Relaxed structures: Fe2AlSi

Films of Fe2AlSi with (110) faces were cut to different thicknesses. Each has the bulk's composition, and bare surfaces. Indices refer to the conventional cell of the ordered crystal (P4/mmm). The in-plane lattice was held at the bulk's, and all atoms relaxed.

The (110) surface of Fe2AlSi (P4/mmm), 3.9 Å film, spin-polarized, relaxed in r2SCAN:
8
Lattice="5.5791 0 0 0 3.9278 0 0 0 14.9636" pbc="T T F"
Al 0 0 6.145
Si 2.79 0 6.09
Fe 1.529 1.964 6.663
Fe 4.05 1.964 6.663
Fe 1.529 0 8.301
Fe 4.05 0 8.301
Al 0 1.964 8.819
Si 2.79 1.964 8.874

The (110) surface of Fe2AlSi (P4/mmm), 3.9 Å film, spin-polarized, relaxed in PBEsol:
8
Lattice="5.5833 0 0 0 3.9271 0 0 0 14.9636" pbc="T T F"
Si 2.792 0 6.21
Al 0 0 6.26
Fe 1.544 1.964 6.666
Fe 4.039 1.964 6.666
Fe 1.544 0 8.297
Fe 4.039 0 8.297
Al 0 1.964 8.703
Si 2.792 1.964 8.753

The (110) surface of Fe2AlSi (P4/mmm), 7.9 Å film, spin-polarized, relaxed in r2SCAN:
16
Lattice="5.5791 0 0 0 3.9278 0 0 0 18.8907" pbc="T T F"
Al 0 0 6.372
Si 2.79 0 6.437
Fe 1.528 1.964 6.472
Fe 4.051 1.964 6.472
Fe 1.469 0 8.415
Fe 4.11 0 8.415
Al 0 1.964 8.476
Si 2.79 1.964 8.57
Si 2.79 0 10.321
Al 0 0 10.415
Fe 1.469 1.964 10.475
Fe 4.11 1.964 10.475
Fe 1.528 0 12.419
Fe 4.051 0 12.419
Al 0 1.964 12.519
Si 2.79 1.964 12.454

The (110) surface of Fe2AlSi (P4/mmm), 7.9 Å film, spin-polarized, relaxed in PBEsol:
16
Lattice="5.5833 0 0 0 3.9271 0 0 0 18.8907" pbc="T T F"
Al 0 0 6.367
Si 2.792 0 6.397
Fe 1.534 1.964 6.548
Fe 4.049 1.964 6.548
Fe 1.478 0 8.435
Fe 4.105 0 8.435
Al 0 1.964 8.473
Si 2.792 1.964 8.533
Al 0 0 10.417
Si 2.792 0 10.358
Fe 1.478 1.964 10.455
Fe 4.105 1.964 10.455
Fe 1.534 0 12.342
Fe 4.049 0 12.342
Al 0 1.964 12.524
Si 2.792 1.964 12.494

The (110) surface of Fe2AlSi (P4/mmm), 11.8 Å film, spin-polarized, relaxed in r2SCAN:
24
Lattice="5.5791 0 0 0 3.9278 0 0 0 22.8178" pbc="T T F"
Al 0 0 6.382
Si 2.79 0 6.384
Fe 1.532 1.964 6.502
Fe 4.047 1.964 6.502
Fe 1.485 0 8.395
Fe 4.094 0 8.395
Al 0 1.964 8.487
Si 2.79 1.964 8.59
Al 0 0 10.403
Si 2.79 0 10.424
Fe 1.465 1.964 10.439
Fe 4.114 1.964 10.439
Fe 1.465 0 12.379
Fe 4.114 0 12.379
Al 0 1.964 12.415
Si 2.79 1.964 12.393
Si 2.79 0 14.227
Al 0 0 14.331
Fe 1.485 1.964 14.422
Fe 4.094 1.964 14.422
Fe 1.532 0 16.316
Fe 4.047 0 16.316
Al 0 1.964 16.436
Si 2.79 1.964 16.434

The (110) surface of Fe2AlSi (P4/mmm), 11.8 Å film, spin-polarized, relaxed in PBEsol:
24
Lattice="5.5833 0 0 0 3.9271 0 0 0 22.8178" pbc="T T F"
Al 0 0 6.374
Si 2.792 0 6.38
Fe 1.537 1.964 6.553
Fe 4.046 1.964 6.553
Fe 1.492 0 8.427
Fe 4.091 0 8.427
Al 0 1.964 8.469
Si 2.792 1.964 8.543
Al 0 0 10.411
Si 2.792 0 10.428
Fe 1.472 1.964 10.433
Fe 4.111 1.964 10.433
Fe 1.472 0 12.385
Fe 4.111 0 12.385
Al 0 1.964 12.406
Si 2.792 1.964 12.389
Al 0 0 14.348
Si 2.792 0 14.275
Fe 1.492 1.964 14.391
Fe 4.091 1.964 14.391
Fe 1.537 0 16.265
Fe 4.046 0 16.265
Al 0 1.964 16.444
Si 2.792 1.964 16.438

The (110) surface of Fe2AlSi (P4/mmm), 15.7 Å film, spin-polarized, relaxed in r2SCAN:
32
Lattice="5.5791 0 0 0 3.9278 0 0 0 26.745" pbc="T T F"
Al 0 0 6.374
Si 2.79 0 6.386
Fe 1.528 1.964 6.496
Fe 4.051 1.964 6.496
Fe 1.484 0 8.393
Fe 4.095 0 8.393
Al 0 1.964 8.484
Si 2.79 1.964 8.579
Al 0 0 10.414
Si 2.79 0 10.424
Fe 1.467 1.964 10.43
Fe 4.112 1.964 10.43
Fe 1.483 0 12.384
Fe 4.096 0 12.384
Al 0 1.964 12.402
Si 2.79 1.964 12.394
Al 0 0 14.343
Si 2.79 0 14.351
Fe 1.483 1.964 14.361
Fe 4.096 1.964 14.361
Fe 1.467 0 16.315
Fe 4.112 0 16.315
Al 0 1.964 16.331
Si 2.79 1.964 16.321
Si 2.79 0 18.165
Al 0 0 18.261
Fe 1.484 1.964 18.352
Fe 4.095 1.964 18.352
Fe 1.528 0 20.249
Fe 4.051 0 20.249
Al 0 1.964 20.371
Si 2.79 1.964 20.359

The (110) surface of Fe2AlSi (P4/mmm), 15.7 Å film, spin-polarized, relaxed in PBEsol:
32
Lattice="5.5833 0 0 0 3.9271 0 0 0 26.745" pbc="T T F"
Al 0 0 6.373
Si 2.792 0 6.384
Fe 1.534 1.964 6.547
Fe 4.049 1.964 6.547
Fe 1.492 0 8.429
Fe 4.092 0 8.429
Al 0 1.964 8.467
Si 2.792 1.964 8.533
Al 0 0 10.42
Si 2.792 0 10.429
Fe 1.475 1.964 10.427
Fe 4.109 1.964 10.427
Fe 1.485 0 12.389
Fe 4.098 0 12.389
Al 0 1.964 12.396
Si 2.792 1.964 12.389
Al 0 0 14.349
Si 2.792 0 14.356
Fe 1.485 1.964 14.356
Fe 4.098 1.964 14.356
Fe 1.475 0 16.318
Fe 4.109 0 16.318
Al 0 1.964 16.325
Si 2.792 1.964 16.316
Si 2.792 0 18.212
Al 0 0 18.278
Fe 1.492 1.964 18.316
Fe 4.092 1.964 18.316
Fe 1.534 0 20.198
Fe 4.049 0 20.198
Al 0 1.964 20.372
Si 2.792 1.964 20.361
